Relaxed structures: Ti3AlC

In Ti3AlC, one Al atom in 7 was replaced by Cd, In or Sn. All runs used one cell of 35 atoms, in which the atoms and the lattice relaxed.

Ti3AlC (R-3m), relaxed in HSE06:
{"group": "R-3m", "cell": {"a": 5.864, "c": 7.179}, "sites": [["Al", "3a", 0, 0, 0], ["C", "3b", 0, 0, 0.5], ["Ti", "9e", 0, 0.5, 0]]}

Cd substituting for Al in Ti3AlC (R-3m), 1 in 7, relaxed in r2SCAN:
{"group": "R-3", "cell": {"a": 15.621, "c": 7.228}, "sites": [["Al", "18f", 0.0478, 0.237, 0.6697], ["C", "3b", 0, 0, 0.5], ["C", "18f", 0.0475, 0.2374, 0.1662], ["Cd", "3a", 0, 0, 0], ["Ti", "9e", 0, 0.5, 0], ["Ti", "18f", 0.0249, 0.6218, 0.3278], ["Ti", "18f", 0.025, 0.1208, 0.3368], ["Ti", "18f", 0.0732, 0.8544, 0.9988]]}

Cd substituting for Al in Ti3AlC (R-3m), 1 in 7, relaxed in PBEsol:
{"group": "R-3", "cell": {"a": 15.519, "c": 7.181}, "sites": [["Al", "18f", 0.0478, 0.2371, 0.6696], ["C", "3b", 0, 0, 0.5], ["C", "18f", 0.0475, 0.2375, 0.1663], ["Cd", "3a", 0, 0, 0], ["Ti", "9e", 0, 0.5, 0], ["Ti", "18f", 0.0248, 0.6215, 0.3284], ["Ti", "18f", 0.0249, 0.1206, 0.3364], ["Ti", "18f", 0.073, 0.8547, 0.9991]]}

Cd substituting for Al in Ti3AlC (R-3m), 1 in 7, relaxed in HSE06:
{"group": "R-3", "cell": {"a": 15.545, "c": 7.191}, "sites": [["Al", "18f", 0.0478, 0.2368, 0.6702], ["C", "3b", 0, 0, 0.5], ["C", "18f", 0.0475, 0.2372, 0.1661], ["Cd", "3a", 0, 0, 0], ["Ti", "9e", 0, 0.5, 0], ["Ti", "18f", 0.025, 0.6222, 0.327], ["Ti", "18f", 0.0252, 0.1211, 0.3373], ["Ti", "18f", 0.0733, 0.854, 0.9988]]}

In substituting for Al in Ti3AlC (R-3m), 1 in 7, relaxed in r2SCAN:
{"group": "R-3", "cell": {"a": 15.626, "c": 7.231}, "sites": [["Al", "18f", 0.0477, 0.2374, 0.6691], ["C", "3b", 0, 0, 0.5], ["C", "18f", 0.0475, 0.2377, 0.1664], ["In", "3a", 0, 0, 0], ["Ti", "9e", 0, 0.5, 0], ["Ti", "18f", 0.0248, 0.6213, 0.3284], ["Ti", "18f", 0.0252, 0.121, 0.3374], ["Ti", "18f", 0.0732, 0.8544, 0.9988]]}

In substituting for Al in Ti3AlC (R-3m), 1 in 7, relaxed in PBEsol:
{"group": "R-3", "cell": {"a": 15.523, "c": 7.184}, "sites": [["Al", "18f", 0.0477, 0.2374, 0.6691], ["C", "3b", 0, 0, 0.5], ["C", "18f", 0.0476, 0.2378, 0.1664], ["In", "3a", 0, 0, 0], ["Ti", "9e", 0, 0.5, 0], ["Ti", "18f", 0.0247, 0.6211, 0.3291], ["Ti", "18f", 0.025, 0.1208, 0.337], ["Ti", "18f", 0.073, 0.8547, 0.999]]}

In substituting for Al in Ti3AlC (R-3m), 1 in 7, relaxed in HSE06:
{"group": "R-3", "cell": {"a": 15.547, "c": 7.193}, "sites": [["Al", "18f", 0.0478, 0.2373, 0.6696], ["C", "3b", 0, 0, 0.5], ["C", "18f", 0.0475, 0.2376, 0.1663], ["In", "3a", 0, 0, 0], ["Ti", "9e", 0, 0.5, 0], ["Ti", "18f", 0.025, 0.6218, 0.3276], ["Ti", "18f", 0.0254, 0.1213, 0.3378], ["Ti", "18f", 0.0733, 0.8541, 0.9988]]}

Sn substituting for Al in Ti3AlC (R-3m), 1 in 7, relaxed in r2SCAN:
{"group": "R-3", "cell": {"a": 15.624, "c": 7.23}, "sites": [["Al", "18f", 0.0477, 0.2379, 0.6681], ["C", "3b", 0, 0, 0.5], ["C", "18f", 0.0476, 0.2381, 0.1666], ["Sn", "3a", 0, 0, 0], ["Ti", "9e", 0, 0.5, 0], ["Ti", "18f", 0.0245, 0.6205, 0.3301], ["Ti", "18f", 0.025, 0.1208, 0.3372], ["Ti", "18f", 0.0729, 0.855, 0.999]]}

Sn substituting for Al in Ti3AlC (R-3m), 1 in 7, relaxed in PBEsol:
{"group": "R-3", "cell": {"a": 15.521, "c": 7.184}, "sites": [["Al", "18f", 0.0477, 0.2379, 0.6679], ["C", "3b", 0, 0, 0.5], ["C", "18f", 0.0476, 0.2381, 0.1667], ["Sn", "3a", 0, 0, 0], ["Ti", "9e", 0, 0.5, 0], ["Ti", "18f", 0.0244, 0.6202, 0.3308], ["Ti", "18f", 0.0248, 0.1206, 0.3368], ["Ti", "18f", 0.0727, 0.8552, 0.9992]]}

Sn substituting for Al in Ti3AlC (R-3m), 1 in 7, relaxed in HSE06:
{"group": "R-3", "cell": {"a": 15.545, "c": 7.192}, "sites": [["Al", "18f", 0.0477, 0.2379, 0.6684], ["C", "3b", 0, 0, 0.5], ["C", "18f", 0.0476, 0.2381, 0.1667], ["Sn", "3a", 0, 0, 0], ["Ti", "9e", 0, 0.5, 0], ["Ti", "18f", 0.0247, 0.6208, 0.3294], ["Ti", "18f", 0.0251, 0.121, 0.3374], ["Ti", "18f", 0.073, 0.8548, 0.9989]]}
